Relaxed structures: SnZr2WS8

In SnZr2WS8, every S atom was replaced by Se or Te. Each began in the structure of SnZr2WS8, and the atoms and the lattice relaxed within its symmetry.

SnZr2WSe8 (P3m1), held on the lattice of SnZr2WS8, relaxed in rev-vdW-DF2 (VASP):
{"group": "P3m1", "cell": {"a": 3.563, "c": 23.188}, "sites": [["Se", "1b", "1/3", "2/3", 0.0663], ["Se", "1b", "1/3", "2/3", 0.3184], ["Se", "1b", "1/3", "2/3", 0.5724], ["Se", "1b", "1/3", "2/3", 0.8256], ["Se", "1c", "2/3", "1/3", 0.174], ["Se", "1c", "2/3", "1/3", 0.4288], ["Se", "1c", "2/3", "1/3", 0.6819], ["Se", "1c", "2/3", "1/3", 0.9326], ["Sn", "1a", 0, 0, 0.2466], ["W", "1a", 0, 0, 0.9993], ["Zr", "1a", 0, 0, 0.5007], ["Zr", "1a", 0, 0, 0.7533]]}
